Relaxed structures: Mo2AsP

In Mo2AsP, every As atom was replaced by N, Si or Sb. Each began in the structure of Mo2AsP, and the atoms and the lattice relaxed within its symmetry.

Mo2AsP (P-6m2), relaxed in LDA (CP2K):
{"group": "P-6m2", "cell": {"a": 3.237, "c": 6.49}, "sites": [["As", "1a", 0, 0, 0], ["Mo", "2i", "2/3", "1/3", 0.2613], ["P", "1b", 0, 0, 0.5]]}

Mo2NP (P-6m2), relaxed in PBEsol (our DFT code):
{"group": "P-6m2", "cell": {"a": 2.989, "c": 6.142}, "sites": [["Mo", "2i", "2/3", "1/3", 0.2229], ["N", "1a", 0, 0, 0], ["P", "1b", 0, 0, 0.5]]}

Mo2NP (P-6m2), relaxed in PBE (VASP):
{"group": "P-6m2", "cell": {"a": 3.024, "c": 6.178}, "sites": [["Mo", "2i", "2/3", "1/3", 0.2242], ["N", "1a", 0, 0, 0], ["P", "1b", 0, 0, 0.5]]}

Mo2NP (P-6m2), relaxed in r2SCAN (our DFT code):
{"group": "P-6m2", "cell": {"a": 3.02, "c": 6.132}, "sites": [["Mo", "2i", "2/3", "1/3", 0.2256], ["N", "1a", 0, 0, 0], ["P", "1b", 0, 0, 0.5]]}

Mo2NP (P-6m2), relaxed in LDA (CP2K):
{"group": "P-6m2", "cell": {"a": 2.981, "c": 6.107}, "sites": [["Mo", "2i", "2/3", "1/3", 0.2233], ["N", "1a", 0, 0, 0], ["P", "1b", 0, 0, 0.5]]}

Mo2SiP (P-6m2), relaxed in PBE (VASP):
{"group": "P-6m2", "cell": {"a": 3.197, "c": 6.661}, "sites": [["Mo", "2i", "2/3", "1/3", 0.2584], ["P", "1b", 0, 0, 0.5], ["Si", "1a", 0, 0, 0]]}

Mo2SiP (P-6m2), relaxed in r2SCAN (our DFT code):
{"group": "P-6m2", "cell": {"a": 3.192, "c": 6.615}, "sites": [["Mo", "2i", "2/3", "1/3", 0.2579], ["P", "1b", 0, 0, 0.5], ["Si", "1a", 0, 0, 0]]}

Mo2SiP (P-6m2), relaxed in LDA (CP2K):
{"group": "P-6m2", "cell": {"a": 3.152, "c": 6.573}, "sites": [["Mo", "2i", "2/3", "1/3", 0.2579], ["P", "1b", 0, 0, 0.5], ["Si", "1a", 0, 0, 0]]}

Mo2SbP (P-6m2), relaxed in PBE (VASP):
{"group": "P-6m2", "cell": {"a": 3.348, "c": 7.007}, "sites": [["Mo", "2i", "2/3", "1/3", 0.2817], ["P", "1b", 0, 0, 0.5], ["Sb", "1a", 0, 0, 0]]}

Mo2SbP (P-6m2), relaxed in r2SCAN (our DFT code):
{"group": "P-6m2", "cell": {"a": 3.347, "c": 6.943}, "sites": [["Mo", "2i", "2/3", "1/3", 0.2802], ["P", "1b", 0, 0, 0.5], ["Sb", "1a", 0, 0, 0]]}

Mo2SbP (P-6m2), relaxed in LDA (CP2K):
{"group": "P-6m2", "cell": {"a": 3.302, "c": 6.907}, "sites": [["Mo", "2i", "2/3", "1/3", 0.2814], ["P", "1b", 0, 0, 0.5], ["Sb", "1a", 0, 0, 0]]}

Mo2SbP (P-6m2), held on the lattice of Mo2AsP, relaxed in PBEsol (our DFT code):
{"group": "P-6m2", "cell": {"a": 3.252, "c": 6.52}, "sites": [["Mo", "2i", "2/3", "1/3", 0.2777], ["P", "1b", 0, 0, 0.5], ["Sb", "1a", 0, 0, 0]]}

Mo2SbP (P-6m2), held on the lattice of Mo2AsP, relaxed in PBE (VASP):
{"group": "P-6m2", "cell": {"a": 3.292, "c": 6.575}, "sites": [["Mo", "2i", "2/3", "1/3", 0.278], ["P", "1b", 0, 0, 0.5], ["Sb", "1a", 0, 0, 0]]}

Mo2SbP (P-6m2), held on the lattice of Mo2AsP, relaxed in r2SCAN (our DFT code):
{"group": "P-6m2", "cell": {"a": 3.284, "c": 6.531}, "sites": [["Mo", "2i", "2/3", "1/3", 0.2771], ["P", "1b", 0, 0, 0.5], ["Sb", "1a", 0, 0, 0]]}

Mo2SbP (P-6m2), held on the lattice of Mo2AsP, relaxed in LDA (CP2K):
{"group": "P-6m2", "cell": {"a": 3.237, "c": 6.49}, "sites": [["Mo", "2i", "2/3", "1/3", 0.2777], ["P", "1b", 0, 0, 0.5], ["Sb", "1a", 0, 0, 0]]}
